Relaxed structures: TaC

One point defect at a time was put into TaC: Ta vacancy; O interstitial; N interstitial. The perfect cell has 32 atoms. Its lattice was held, and the atoms relaxed.

A neutral N interstitial in TaC (Fm-3m), 32-atom cell, relaxed in PBE (VASP):
{"group": "R3m", "cell": {"a": 12.668, "c": 7.758}, "sites": [["C", "3a", 0, 0, 0.785], ["C", "9b", 0.0007, 0.5004, 0.751], ["C", "9b", 0.0859, 0.1717, 0.4098], ["C", "9b", 0.1678, 0.0839, 0.0862], ["C", "18c", 0.0841, 0.4169, 0.4189], ["N", "3a", 0, 0, 0.6124], ["Ta", "3a", 0, 0, 0.2539], ["Ta", "9b", 0.004, 0.502, 0.2486], ["Ta", "9b", 0.0841, 0.1682, 0.9333], ["Ta", "9b", 0.1822, 0.0911, 0.5831], ["Ta", "18c", 0.0844, 0.4147, 0.9131]]}
